Crystal record: Pb2SnZn2S5 (R3m)

Pb2SnZn2S5 was built from Pb2SnHg2S5 (R3m; itself made from PbS by substitution) by replacing Hg by Zn.

Method
We optimised the atoms and lattice with plane-wave PBEsol in VASP, keeping the symmetry.

Computing times, on virtual CPUs of a shared server
Method | k-points | One run
PBEsol (VASP) | 7×7×7 | 4.9 min on 2 CPUs
One run is the wall time to compute the 10-atom cell from scratch, at fixed geometry with those k-points, plus any analysis of its bands, orbitals and charges, which differs between methods.

A machine-learned potential finds that this structure, once disturbed, distorts and gains at least 90 meV per atom. The formation energy's elemental references include the S8 molecule.

Properties
Property | PBEsol
Formation energy (eV/atom) | −0.476
Volume per atom (Å³) | 21.15

It has no band gap in PBEsol. The machine-learned potential PET-MAD-S 1.6 has no result, as it relaxes the crystal to another structure.

Structure
data_Pb2SnZn2S5
_symmetry_space_group_name_H-M 'R3m'
_symmetry_Int_Tables_number 160
_cell_length_a 3.876
_cell_length_b 3.876
_cell_length_c 48.769
_cell_angle_alpha 90
_cell_angle_beta 90
_cell_angle_gamma 120
loop_
_atom_site_label
_atom_site_fract_x
_atom_site_fract_y
_atom_site_fract_z
S1 0 0 0.2946
S2 0 0 0.9075
S3 0 0 0.4965
S4 0 0 0.1098
S5 0 0 0.6992
Sn1 0 0 0.9951
Zn1 0 0 0.597
Zn2 0 0 0.7995
Pb1 0 0 0.1993
Pb2 0 0 0.4016

Zn has 6 S at 2.50 to 2.70 Å; Sn has 6 S at 2.78 to 2.89 Å; Pb has 6 S at 2.84 to 3.02 Å.